Relaxed structures: ScInN2

In ScInN2, every In atom was replaced by Al, Ga or Y. Each began in the structure of ScInN2, and the atoms and the lattice relaxed within its symmetry.

ScAlN2 (R-3m), relaxed in r2SCAN (VASP):
{"group": "R-3m", "cell": {"a": 3.032, "c": 29.69}, "sites": [["Al", "6c", 0, 0, 0.3724], ["N", "3a", 0, 0, 0], ["N", "3b", 0, 0, 0.5], ["N", "6c", 0, 0, 0.2565], ["Sc", "6c", 0, 0, 0.1218]]}

ScGaN2 (R-3m), unstable to distortion according to a learned potential, relaxed in r2SCAN (VASP):
{"group": "R-3m", "cell": {"a": 3.105, "c": 30.034}, "sites": [["Ga", "6c", 0, 0, 0.3737], ["N", "3a", 0, 0, 0], ["N", "3b", 0, 0, 0.5], ["N", "6c", 0, 0, 0.2537], ["Sc", "6c", 0, 0, 0.1227]]}

ScYN2 (R-3m), relaxed in r2SCAN (VASP):
{"group": "R-3m", "cell": {"a": 3.33, "c": 32.611}, "sites": [["N", "3a", 0, 0, 0], ["N", "3b", 0, 0, 0.5], ["N", "6c", 0, 0, 0.2452], ["Sc", "6c", 0, 0, 0.1275], ["Y", "6c", 0, 0, 0.3775]]}

ScYN2 (R-3m), relaxed in PBEsol (VASP):
{"group": "R-3m", "cell": {"a": 3.302, "c": 32.337}, "sites": [["N", "3a", 0, 0, 0], ["N", "3b", 0, 0, 0.5], ["N", "6c", 0, 0, 0.2451], ["Sc", "6c", 0, 0, 0.1276], ["Y", "6c", 0, 0, 0.3776]]}

ScYN2 (R-3m), held on the lattice of ScInN2, relaxed in r2SCAN (VASP):
{"group": "R-3m", "cell": {"a": 3.252, "c": 31.618}, "sites": [["N", "3a", 0, 0, 0], ["N", "3b", 0, 0, 0.5], ["N", "6c", 0, 0, 0.2448], ["Sc", "6c", 0, 0, 0.1277], ["Y", "6c", 0, 0, 0.3777]]}

ScYN2 (R-3m), held on the lattice of ScInN2, relaxed in PBEsol (VASP):
{"group": "R-3m", "cell": {"a": 3.237, "c": 31.413}, "sites": [["N", "3a", 0, 0, 0], ["N", "3b", 0, 0, 0.5], ["N", "6c", 0, 0, 0.2447], ["Sc", "6c", 0, 0, 0.1277], ["Y", "6c", 0, 0, 0.3777]]}
